Relaxed structures: TiFe

One point defect at a time was put into TiFe: Ti vacancy; Fe vacancy. The perfect cell has 32 atoms. Its lattice was held, and the atoms relaxed.

A neutral Ti vacancy in TiFe (Pm-3m), 32-atom cell, relaxed in PBE (VASP):
{"group": "Fm-3m", "cell": {"a": 11.799}, "sites": [["Fe", "32f", 0.1242, 0.1242, 0.3758], ["Fe", "32f", 0.1269, 0.1269, 0.1269], ["Ti", "4b", 0, 0, 0.5], ["Ti", "8c", 0.25, 0.25, 0.25], ["Ti", "24d", 0, 0.25, 0.25], ["Ti", "24e", 0, 0, 0.2418]]}

A neutral Fe vacancy in TiFe (Pm-3m), 32-atom cell, relaxed in PBE (VASP):
{"group": "Fm-3m", "cell": {"a": 11.799}, "sites": [["Fe", "4a", 0, 0, 0], ["Fe", "8c", 0.25, 0.25, 0.25], ["Fe", "24d", 0, 0.25, 0.25], ["Fe", "24e", 0, 0, 0.2482], ["Ti", "32f", 0.1221, 0.1221, 0.3779], ["Ti", "32f", 0.1254, 0.1254, 0.1254]]}
